Relaxed structures: Cu

The amount of Ag in Cu was varied, by putting it in place of one Cu atom in cells of 27, 16 and 8 atoms. In each cell the atoms and the lattice relaxed.

Ag substituting for Cu in Cu (Fm-3m), 3.7% Ag, relaxed in PBE (GPAW):
{"group": "Fm-3m", "cell": {"a": 10.991}, "sites": [["Ag", "4a", 0, 0, 0], ["Cu", "24e", 0, 0, 0.3333], ["Cu", "32f", 0.1666, 0.1666, 0.3334], ["Cu", "48h", 0, 0.1694, 0.1694]]}

Ag substituting for Cu in Cu (Fm-3m), 6.25% Ag, relaxed in PBE (GPAW):
{"group": "Im-3m", "cell": {"a": 7.359}, "sites": [["Ag", "2a", 0, 0, 0], ["Cu", "6b", 0, 0, 0.5], ["Cu", "24h", 0, 0.2543, 0.2543]]}

Ag substituting for Cu in Cu (Fm-3m), 12.5% Ag, relaxed in PBE (GPAW):
{"group": "Fm-3m", "cell": {"a": 7.44}, "sites": [["Ag", "4a", 0, 0, 0], ["Cu", "4b", 0, 0, 0.5], ["Cu", "24d", 0, 0.25, 0.25]]}
